Orthorhombic InAlB2P4 from first principles

The starting structure is that of InP (F-43m), with 1/2 of the In replaced by B and 1/4 of the In replaced by Al in one ordered arrangement.

r2SCAN: meta-GGA DFT (our DFT code), gave the structure
G0W0@r2SCAN: many-body GW (VASP), at the r2SCAN geometry

Computing times, on virtual CPUs of a shared AMD EPYC server
Method | k-points | One run
r2SCAN (our DFT code) | 7×4×5 | 46 s on 1 CPU
HLE17 (VASP) | 7×4×5 | not given
r2SCAN+SOC (our DFT code) | 7×4×5 | 85 s on 1 CPU
r2SCANh (VASP) | 4×2×3 | not given
HSE06 (VASP) | 8×4×6 | not given
G0W0@r2SCAN (VASP) | 4×2×3 | not given
evGW@r2SCAN (VASP) | 3×2×2 | not given
RPA@r2SCAN (VASP) | n/a | not given
One run is the wall time to compute the 8-atom cell from scratch, at fixed geometry with those k-points, plus any analysis of its bands, orbitals and charges, which differs between methods. HSE06 (VASP) takes its exact exchange from every second k-point along each axis. The RPA's time for a cell covers about twenty starts of its program, on the primitive cell and several k-meshes, which count as one run.

The G0W0@r2SCAN k-mesh misses a band edge, which was reached by a step of 0.19 eV along the r2SCAN bands. The formation energy's elemental references include orthorhombic P. For the thermal conductivity, force constants were fitted to randomly displaced supercells, with k-meshes of their own, for the phonons' Boltzmann equation with three-phonon, four-phonon and isotope scattering. The crystal is perfect, ordered and at its 0 K volume, and conduction and scattering by electrons are left out. With r2SCAN or PBEsol, half of about 90 measured crystals came within a fifth and nine in ten within a factor of 2, not counting the softest and most anharmonic, for which no value is given. A random alloy can conduct several times less than an ordered one, and tens of times less if its masses differ widely. A learned potential lacks long-range dipole forces, and is typically 10 to 25% from DFT.

Method | Band gap (eV) | Formation energy (eV/atom) | Volume per atom (Å³) | Mean lattice thermal conductivity at 300 K (W/(m K))
r2SCAN | 0.67 | −0.172 | 16.84 | 32.5
G0W0@r2SCAN | 1.14 | n/a | n/a | n/a

In r2SCAN the gap is nearly direct; the valence edge is mainly P p. evGW@r2SCAN tends to overestimate gaps. The self-consistent evGW@r2SCAN in the program VASP gives a band gap of 1.28 eV. PBEsol in our DFT code disagrees on the band gap, giving 0.30 eV. All-electron LDA in the program FLEUR disagrees on the band gap, giving 0.36 eV. The cohesive energies that follow leave out zero-point motion and spin-orbit coupling. Auxiliary-field quantum Monte Carlo (AFQMC, in our DFT code with VASP) gives a cohesive energy of 4.23 ± 0.07 eV/atom at the r2SCAN geometry, while PBEsol gives 4.53, r2SCAN gives 4.16, Hartree-Fock gives 2.39 and the RPA on Hartree-Fock's orbitals gives 3.83.

At 0 K, r2SCAN finds no imaginary vibration at the zone centre. The RPA's numerical error is about 5 meV per atom in a crystal with a clear gap and 15 in one without, or at times three times that, so it doesn't resolve smaller differences. In RPA@r2SCAN (VASP), at the r2SCAN geometry, this crystal's formation energy from the elements is −0.196 eV/atom.

The crystal is orthorhombic (Pmm2). Its primitive cell in fractional coordinates:
a, b, c = 3.536, 7.081, 5.382 Å; α, β, γ = 90°, 90°, 90°
B 0.5 0.7546 0.4997
B 0.5 0.2454 0.4997
Al 0 0 0.0014
P 0.5 0 0.717
P 0 0.7633 0.3001
P 0.5 0.5 0.6819
P 0 0.2367 0.3001
In 0 0.5 0.0001